Crystal record: Ba4MnFeO6 (Cc)

The starting structure is that of Ba2MnO3 (Cc), with the Mn on one of its sites replaced by Fe.

VASP relaxed the atoms and the lattice in PBE+U, with PBE PAW potentials (O, Mn_pv, Fe_pv, Ba_sv_GW), a 520 eV cutoff, Gaussian smearing of 0.05 eV, U = 3.9 eV on Mn d, U = 5.3 eV on Fe d and 4×4×2 k-points along the computed cell's own vectors. r2SCAN was run once at that geometry, with no U, from the same starting spins. The spins are collinear and spin–orbit coupling is left out, so no moment has an orbital part. An atom's moment is the part within a sphere round it, so the atoms' moments needn't add up to the cell's. In a test, such moments on V to Ni lay typically 0.2 to 0.4 μB from measured ordered moments. In a test, a search of spin orders like the one below ended with antiparallel spins for three in four known antiferromagnets, and with parallel ones for seven in eight ferromagnets.

Computing times, on virtual CPUs of a shared Intel Xeon server
Method | k-points | Work | Runs | Total CPU time
PBE+U (VASP) | 4×4×2 | 1 cell of 24 atoms, relaxed | 9 | 17 h
r2SCAN (VASP) | 4×4×2 | 1 cell of 24 atoms, fixed geometry | 1 | 2 h
A total includes any relaxation, mostly from another method's geometry, and further runs for band edges, spin states, other properties or references, whose cells and meshes can differ.

The PBE+U formation energy is against the pure elements, each relaxed by the same method but with no U on Mn or Fe. It includes the fitted corrections of Wang et al. (2021) that the Materials Project uses: −0.687 eV for each O, −1.668 eV for each Mn and −2.256 eV for each Fe. In a test on known compounds, such values lay typically 0.05 eV per atom from measured enthalpies, and over 0.18 in one case of ten. It doesn't show whether the crystal is stable against other compounds.

Property | Method and value
Net spin moment of the 24-atom cell | PBE+U gives 2.00 μB, r2SCAN gives 2.00 μB
Formation energy | PBE+U gives −2.544 eV/atom
Volume | PBE+U gives 18.22 Å³ per atom

In PBE+U the state given has antiparallel spins that don't cancel, and a gap at the computed k-points. Its spins started with sizes of 5 μB on Mn and 5 μB on Fe. The crystal was first relaxed from a start with parallel spins, and two other patterns of signs were then tried at that geometry. The lower lay 37 meV per atom of Fe or Mn below the first state, so it was relaxed in its turn and is the one given. The first had parallel spins, with a net moment of 18.00 μB for this cell. An order that wasn't tried may lie lower. The relaxation kept the symmetry of the atoms and their starting spins. Any distortions of under 0.02 Å were then averaged out.

The crystal is monoclinic, Cc (No. 9), with a = 5.891 Å, b = 11.657 Å, c = 12.771 Å, β = 94.2°. These and the sites are of the conventional cell, and the computed one has 24 atoms.

Element | Site | Position | Spin moment in PBE+U (μB) | Spin moment in r2SCAN (μB)
O | 4a | 0.4657, 0.0981, 0.1310 | 0.03 | 0.06
O | 4a | 0.4232, 0.3276, 0.4683 | −0.03 | −0.07
O | 4a | 0.2413, 0.6049, 0.3503 | 0.00 | −0.02
O | 4a | 0.0095, 0.0992, 0.5634 | −0.04 | −0.08
O | 4a | 0.2326, 0.0124, 0.8442 | 0.01 | 0.00
O | 4a | 0.0630, 0.3249, 0.2273 | 0.02 | 0.04
Mn | 4a | 0.0195, 0.4962, 0.2640 | 4.44 | 4.26
Fe | 4a | 0.4603, 0.4963, 0.4343 | −3.63 | −3.42
Ba | 4a | 0.0069, 0.2056, 0.7470 | 0.00 | 0.00
Ba | 4a | 0.4698, 0.2052, 0.9480 | 0.01 | 0.01
Ba | 4a | 0.4705, 0.1054, 0.5226 | 0.00 | 0.00
Ba | 4a | 0.0022, 0.1050, 0.1732 | 0.00 | 0.01